Computed properties of BaNi2AsBi (I4mm)

This crystal was modelled from BaNi2AsSb (I4mm; itself made from SrNi2As2 by substitution) by replacing Sb by Bi.

Structure relaxed by PBEsol in the program VASP. Relaxed separately: the machine-learned potential MACE-MPA-0.

Computing times, on virtual CPUs of a shared server
Method | k-points | One run
PBEsol (VASP) | 9×9×9 | not given
r2SCAN (GPAW) | 9×9×9 | 8.5 min on 4 CPUs
MACE-MPA-0 | n/a | under 1 s on 1 CPU
One run is the wall time to compute the 5-atom cell from scratch, at fixed geometry with those k-points, plus any analysis of its bands, orbitals and charges, which differs between methods.

A machine-learned potential finds that this structure, once disturbed, distorts and gains at least 14 meV per atom. The density of states is a broadened average over interpolated bands, and can be 20% or more from the value at the Fermi level itself. The properties listed below are for a state with no moment on Ni.

The crystal is tetragonal (I4mm). Its primitive cell in extended XYZ format, in Å:
5
Lattice="0 3.0501 -3.0501 0 3.0501 3.0501 5.8228 0 -3.0501" pbc="T T T"
Ni 3.075 4.575 -1.525
Ni 3.075 1.525 -1.525
As 3.991 3.05 -3.05
Bi 1.646 3.05 0
Ba 5.681 3.05 0

Property | PBEsol | MACE-MPA-0
Formation energy (eV/atom) | −0.479 | −0.464
Volume per atom (Å³) | 21.67 | 22.97
Density of states at E_F (states/eV per atom) | 0.72 | n/a

It has no band gap in PBEsol, and the states at the Fermi level are mainly Ni d.

At 0 K, MACE-MPA-0 finds it unstable, with imaginary vibration at the zone centre (down to 52i cm⁻¹).